CaPdF5 (Immm)

The starting structure is a calculated one from the Alexandria database (agm005754265).

Method
r2SCAN: meta-GGA DFT (VASP), gave the structure
PBEsol: plane-wave DFT (VASP), relaxed for itself
SevenNet-0: machine-learned potential, relaxed for itself
BEEF-vdW: plane-wave DFT (VASP), at the r2SCAN geometry

Computing times, on virtual CPUs of a shared AMD EPYC server
Method | k-points | One run
r2SCAN (VASP) | 11×11×11 | not given
r2SCAN (GPAW) | 11×11×11 | 9 min on 8 CPUs
PBEsol (VASP) | 11×11×11 | not given
BEEF-vdW (VASP) | 11×11×11 | not given
SevenNet-0 | n/a | under 1 s on 1 CPU
PBEsol+DMFT (w2dynamics) | 10×10×10 | not given
One run is the wall time to compute the 7-atom cell from scratch, at fixed geometry with those k-points, plus any analysis of its bands, orbitals and charges, which differs between methods. DMFT's k-points and times are for primitive cells, which can have fewer atoms, and one run covers its bands and all the iterations of its loop.

A machine-learned potential finds that this structure, once disturbed, distorts and gains at least 21 meV per atom. BEEF-vdW is a GGA with nonlocal correlation for dispersion forces, fitted with surface chemistry in mind. The density of states is a broadened average over interpolated bands, and can be 20% or more from the value at the Fermi level itself.

Structure
The crystal is orthorhombic, Immm (No. 71), with a = 4.141 Å, b = 6.382 Å, c = 8.262 Å. Its sites are F 2d (0, 1/2, 0), 4h (1/2, 0.190, 0), 4i (0, 0, 0.265); Ca 2a (0, 0, 0); Pd 2c (0, 0, 1/2).

Properties
Formation energy (eV/atom): r2SCAN gives −2.621, PBEsol gives −2.395, SevenNet-0 gives −2.341
Volume per atom (Å³): r2SCAN gives 15.59, PBEsol gives 15.41, SevenNet-0 gives 16.39
Density of states at E_F (states/eV per atom): r2SCAN gives 0.15, PBEsol gives 0.24, BEEF-vdW gives 0.22

It has no band gap in r2SCAN, and the states at the Fermi level are mainly Pd d and F p. Dynamical mean-field theory (PBEsol+DMFT in w2dynamics; U = 5.2 eV and J = 0.7 eV on Pd d; a static U of 12 eV on F p) describes the paramagnet at 600 K. Such results depend on U and J, and some true Mott insulators stay metals. The paramagnet is a Fermi liquid. It has a mass enhancement of 2.3 and no large unscreened d moment.

Stability
At 0 K, SevenNet-0 finds a vibration that is very soft or unstable.